Relaxed structures: In3AsSb2

In In3AsSb2, one In atom in 12 (next to 1 As and 3 Sb) was replaced by Mg or Pb. All runs used one cell of 24 atoms, in which the atoms and the lattice relaxed.

Mg substituting for In (next to 1 As and 3 Sb) in In3AsSb2 (P3m1), 1 in 12, relaxed in PBEsol (GPAW):
{"group": "P3m1", "cell": {"a": 8.928, "c": 11.098}, "sites": [["As", "1a", 0, 0, 0.0772], ["As", "3d", 0.5001, 0.0002, 0.0855], ["In", "1b", "1/3", "2/3", 0.0148], ["In", "1c", "2/3", "1/3", 0.6592], ["In", "3d", 0.0079, 0.504, 0.3239], ["In", "3d", 0.1672, 0.3344, 0.6646], ["In", "3d", 0.3325, 0.1663, 0.0118], ["Mg", "1a", 0, 0, 0.3076], ["Sb", "1b", "1/3", "2/3", 0.7605], ["Sb", "1c", "2/3", "1/3", 0.4082], ["Sb", "3d", 0.1614, 0.3228, 0.4145], ["Sb", "3d", 0.3357, 0.1678, 0.7572]]}

Mg substituting for In (next to 1 As and 3 Sb) in In3AsSb2 (P3m1), 1 in 12, relaxed in PBE (SIESTA):
{"group": "P3m1", "cell": {"a": 9.167, "c": 11.339}, "sites": [["As", "1a", 0, 0, 0.0795], ["As", "3d", 0.5002, 0.0005, 0.0852], ["In", "1b", "1/3", "2/3", 0.0149], ["In", "1c", "2/3", "1/3", 0.6614], ["In", "3d", 0.007, 0.5035, 0.3242], ["In", "3d", 0.1674, 0.3348, 0.6643], ["In", "3d", 0.3317, 0.1658, 0.012], ["Mg", "1a", 0, 0, 0.3096], ["Sb", "1b", "1/3", "2/3", 0.7597], ["Sb", "1c", "2/3", "1/3", 0.409], ["Sb", "3d", 0.1618, 0.3235, 0.413], ["Sb", "3d", 0.3346, 0.1673, 0.7566]]}

Pb substituting for In (next to 1 As and 3 Sb) in In3AsSb2 (P3m1), 1 in 12, relaxed in PBEsol (GPAW):
{"group": "P3m1", "cell": {"a": 9.042, "c": 11.094}, "sites": [["As", "1a", 0, 0, 0.0746], ["As", "3d", 0.5001, 0.0002, 0.0803], ["In", "1b", "1/3", "2/3", 0.014], ["In", "1c", "2/3", "1/3", 0.6658], ["In", "3d", 0.1672, 0.3344, 0.6694], ["In", "3d", 0.3352, 0.1676, 0.0113], ["In", "3d", 0.5021, 0.0041, 0.3174], ["Pb", "1a", 0, 0, 0.3239], ["Sb", "1b", "1/3", "2/3", 0.7596], ["Sb", "1c", "2/3", "1/3", 0.4125], ["Sb", "3d", 0.1737, 0.3475, 0.4156], ["Sb", "3d", 0.3342, 0.1671, 0.7559]]}

Pb substituting for In (next to 1 As and 3 Sb) in In3AsSb2 (P3m1), 1 in 12, relaxed in PBE (SIESTA):
{"group": "P3m1", "cell": {"a": 9.274, "c": 11.361}, "sites": [["As", "1a", 0, 0, 0.0742], ["As", "3d", 0.5001, 0.0001, 0.0806], ["In", "1b", "1/3", "2/3", 0.014], ["In", "1c", "2/3", "1/3", 0.666], ["In", "3d", 0.1671, 0.3343, 0.6697], ["In", "3d", 0.3354, 0.1677, 0.0113], ["In", "3d", 0.502, 0.004, 0.3177], ["Pb", "1a", 0, 0, 0.3236], ["Sb", "1b", "1/3", "2/3", 0.7592], ["Sb", "1c", "2/3", "1/3", 0.4121], ["Sb", "3d", 0.1737, 0.3473, 0.4154], ["Sb", "3d", 0.3342, 0.1671, 0.7557]]}
